Relaxed structures: Cu2ZnSiSe4

In Cu2ZnSiSe4, one Si atom in 4 was replaced by C, Ag or Pb. All runs used one cell of 32 atoms, in which the atoms and the lattice relaxed.

C substituting for Si in Cu2ZnSiSe4 (Pmn21), 1 in 4, relaxed in r2SCAN:
32
Lattice="0 6.7007 6.389 0 -6.7054 6.3939 7.6698 -0.0023 6.3914" pbc="T T T"
Cu 1.884 1.194 3.07
Zn 0 -2.356 3.352
Se 2.006 -1.051 4.008
Se 0 2.109 4.204
Se 0 -4.558 4.383
C 0 -4.488 6.434
Cu 1.843 -1.234 6.398
Cu 5.848 -1.08 6.386
Zn 3.879 2.335 6.434
Si 0 2.188 6.494
Se 1.649 -5.501 7.118
Se 0 -2.578 7.096
Se 6.021 1.202 7.116
Se 3.882 -2.1 7.329
Se 1.854 1.047 7.258
Se 0 4.328 7.271
Cu 5.786 1.192 9.461
Zn 0 -2.415 9.559
Si 3.835 -2.212 9.627
Si 3.834 4.491 9.624
Cu 1.872 1.185 9.655
Se 3.811 -4.376 10.361
Se 1.956 -1.122 10.383
Se 5.664 -1.053 10.399
Se 3.859 2.327 10.358
Se 5.714 5.581 10.381
Cu 5.827 -1.236 12.789
Cu 1.822 -1.082 12.778
Zn 3.791 2.333 12.826
Se 5.816 1.045 13.649
Se 3.788 -2.102 13.72
Cu 5.798 1.183 16.046

C substituting for Si in Cu2ZnSiSe4 (Pmn21), 1 in 4, relaxed in PBEsol:
32
Lattice="0 6.6407 6.3444 0 -6.645 6.3489 7.6327 -0.0021 6.3467" pbc="T T T"
Cu 1.876 1.191 3.045
Zn 0 -2.328 3.336
Se 1.987 -1.021 3.988
Se 0 2.076 4.159
Se 0 -4.526 4.344
Cu 5.824 -1.077 6.337
C 0 -4.449 6.386
Cu 1.84 -1.226 6.352
Zn 3.855 2.31 6.394
Si 0 2.168 6.454
Se 0 -2.544 7.036
Se 1.64 -5.457 7.066
Se 5.993 1.186 7.064
Se 1.854 1.02 7.223
Se 0 4.315 7.227
Se 3.868 -2.066 7.257
Cu 5.757 1.189 9.391
Zn 0 -2.395 9.483
Si 3.819 -2.192 9.561
Cu 1.867 1.177 9.594
Si 3.814 4.451 9.559
Se 3.79 -4.363 10.288
Se 1.933 -1.1 10.317
Se 5.646 -1.023 10.335
Se 3.843 2.28 10.286
Se 5.7 5.543 10.315
Cu 5.793 -1.228 12.699
Cu 1.809 -1.079 12.684
Zn 3.778 2.308 12.74
Se 3.765 -2.068 13.604
Se 5.779 1.018 13.569
Cu 5.766 1.175 15.94

Ag substituting for Si in Cu2ZnSiSe4 (Pmn21), 1 in 4, relaxed in r2SCAN:
32
Lattice="0 6.8048 6.5229 0 -6.7454 6.4608 7.8162 0.0297 6.4918" pbc="T T T"
Zn 0 -2.434 3.202
Cu 2.009 1.156 3.286
Se 2.004 -1.143 4.09
Se 0 2.205 4.176
Ag 0 -4.529 6.518
Cu 1.91 -1.113 6.52
Cu 5.786 -1.111 6.521
Si 0 2.317 6.495
Zn 3.948 2.341 6.577
Se 0 4.508 7.229
Se 1.869 1.182 7.264
Se 2.066 -5.726 7.408
Se 0 -2.143 7.382
Se 5.75 1.049 7.439
Se 3.861 -2.156 7.468
Cu 1.975 1.232 9.656
Zn 0 -2.203 9.763
Si 3.916 -2.197 9.798
Cu 5.808 1.185 9.778
Si 3.9 4.578 9.829
Se 3.936 -4.373 10.549
Se 0 2.135 10.505
Se 5.812 -1.113 10.582
Se 2.082 -1.034 10.596
Se 3.88 2.402 10.58
Se 5.734 5.741 10.627
Cu 2.031 -1.081 13.013
Cu 5.907 -1.083 13.012
Zn 3.868 2.371 13.069
Se 5.947 1.212 13.756
Se 3.955 -2.126 13.96
Cu 5.841 1.261 16.147

Ag substituting for Si in Cu2ZnSiSe4 (Pmn21), 1 in 4, relaxed in PBEsol:
32
Lattice="0 6.7423 6.4728 0 -6.6887 6.4167 7.7641 0.0268 6.4447" pbc="T T T"
Zn 0 -2.404 3.178
Cu 1.997 1.146 3.273
Se 1.979 -1.117 4.072
Se 0 2.174 4.123
Si 0 2.293 6.449
Ag 0 -4.495 6.475
Cu 1.901 -1.107 6.467
Cu 5.754 -1.114 6.468
Zn 3.927 2.316 6.525
Se 1.872 1.153 7.223
Se 0 4.491 7.177
Se 0 -2.131 7.317
Se 2.037 -5.684 7.363
Se 3.834 -2.128 7.391
Se 5.728 1.032 7.391
Cu 1.962 1.217 9.586
Zn 0 -2.187 9.695
Si 3.888 -2.18 9.727
Cu 5.767 1.173 9.717
Si 3.877 4.536 9.755
Se 0 2.112 10.439
Se 3.912 -4.366 10.471
Se 5.785 -1.091 10.517
Se 2.05 -1.009 10.528
Se 3.852 2.35 10.499
Se 5.714 5.706 10.556
Cu 2.01 -1.087 12.912
Cu 5.864 -1.081 12.911
Zn 3.837 2.343 12.97
Se 5.892 1.18 13.668
Se 3.93 -2.101 13.835
Cu 5.802 1.244 16.031

Pb substituting for Si in Cu2ZnSiSe4 (Pmn21), 1 in 4, relaxed in r2SCAN:
32
Lattice="0 6.8486 6.5218 0 -6.8299 6.5022 7.8369 0.0094 6.512" pbc="T T T"
Zn 0 -2.384 3.203
Cu 2.007 1.156 3.32
Se 2.024 -1.164 4.097
Se 0 2.21 4.204
Cu 5.806 -1.224 6.52
Cu 1.962 -1.12 6.505
Si 0 2.309 6.523
Pb 0 -4.526 6.557
Zn 3.913 2.379 6.579
Se 0 4.5 7.242
Se 1.874 1.181 7.282
Se 2.128 -5.87 7.457
Se 3.865 -2.213 7.519
Se 0 -2.026 7.459
Se 5.709 0.969 7.467
Cu 2.022 1.182 9.682
Si 3.921 -2.266 9.836
Cu 5.83 1.165 9.832
Si 3.916 4.574 9.845
Zn 0 -2.292 9.886
Se 0 2.147 10.417
Se 3.938 -4.432 10.605
Se 5.813 -1.154 10.609
Se 2.091 -1.087 10.626
Se 3.899 2.407 10.615
Se 5.746 5.752 10.636
Cu 2.031 -1.215 13.032
Cu 5.874 -1.111 13.017
Zn 3.924 2.388 13.091
Se 5.962 1.191 13.794
Se 3.972 -2.204 14.031
Cu 5.815 1.191 16.194

Pb substituting for Si in Cu2ZnSiSe4 (Pmn21), 1 in 4, relaxed in PBEsol:
32
Lattice="0 6.7861 6.4738 0 -6.772 6.459 7.7988 0.007 6.4664" pbc="T T T"
Zn 0 -2.357 3.186
Cu 1.995 1.15 3.303
Se 2.005 -1.137 4.078
Se 0 2.174 4.154
Pb 0 -4.486 6.514
Cu 5.786 -1.223 6.47
Cu 1.958 -1.119 6.457
Si 0 2.285 6.483
Zn 3.9 2.354 6.532
Se 1.88 1.153 7.241
Se 0 4.487 7.191
Se 2.122 -5.834 7.416
Se 3.848 -2.18 7.443
Se 0 -1.986 7.405
Se 5.677 0.945 7.424
Cu 2.016 1.167 9.619
Zn 0 -2.278 9.819
Si 3.901 -2.249 9.767
Cu 5.804 1.157 9.769
Si 3.898 4.53 9.774
Se 0 2.117 10.328
Se 3.918 -4.425 10.529
Se 5.793 -1.13 10.544
Se 3.88 2.354 10.536
Se 2.067 -1.066 10.559
Se 5.732 5.713 10.566
Cu 2.013 -1.216 12.936
Cu 5.841 -1.112 12.924
Zn 3.898 2.361 12.998
Se 5.919 1.161 13.707
Se 3.951 -2.173 13.91
Cu 5.782 1.174 16.085
